Magnetic moments of Co8Zn2Al3 (R3c)

The starting structure is that of Li8Zn2Ge3 (R3c), with Li replaced by Co, and Ge replaced by Al.

Method
VASP relaxed the atoms and the lattice in PBE, with PBE PAW potentials (Al, Co, Zn), a 520 eV cutoff, Gaussian smearing of 0.1 eV and 5×5×5 k-points along the computed cell's own vectors. The spins are collinear and spin–orbit coupling is left out, so no moment has an orbital part. An atom's moment is the part within a sphere round it, so the atoms' moments needn't add up to the cell's. In a test, such moments on V to Ni lay typically 0.2 to 0.4 μB from measured ordered moments.

Computing times, on virtual CPUs of a shared server
Method | k-points | Work | Runs | Total CPU time
PBE (VASP) | 5×5×5 | 1 cell of 26 atoms, relaxed | 11 | 8.3 h
A total includes any relaxation, mostly from another method's geometry, and further runs for band edges, spin states, other properties or references, whose cells and meshes can differ.

A machine-learned potential finds that the relaxed structure, once disturbed, distorts and gains about 21 meV per atom or more. The atoms moved far, or the cell changed much in shape, as it relaxed. So its bonds may not be those of the starting structure. The PBE formation energy is against the pure elements, each relaxed by the same method, and has no fitted corrections. In a test on known compounds, such values lay typically 0.05 eV per atom from measured enthalpies, and over 0.18 in one case of ten. It doesn't show whether the crystal is stable against other compounds.

Structure
The crystal is trigonal, R3c (No. 161, hexagonal axes), with a = 7.011 Å, c = 22.061 Å. These and the sites are of the conventional cell, and the computed one has 26 atoms.

Element | Site | Position | Spin moment in PBE (μB)
Al | 18b | 0.0236, 0.3186, 0.0016 | −0.02
Co | 18b | 0.3245, 0.0141, 0.2223 | 1.27
Co | 18b | 0.0103, 0.3159, 0.1136 | 1.18
Co | 6a | 0, 0, 0.4214 | 1.74
Co | 6a | 0, 0, 0.0555 | 1.27
Zn | 6a | 0, 0, 0.1681 | −0.03
Zn | 6a | 0, 0, 0.2844 | −0.04

Results
Net spin moment of the 26-atom cell: PBE gives 19.94 μB
Formation energy: PBE gives −0.110 eV/atom
Volume: PBE gives 12.04 Å³ per atom

In PBE the state given has parallel spins, and no gap or one of under 0.1 eV. Its spins started with sizes of 2.5 μB on Co. The crystal was relaxed from a start with parallel spins. No other order was tried, so the true one is left open. The relaxation kept the symmetry of the atoms and their starting spins. Any distortions of under 0.02 Å were then averaged out.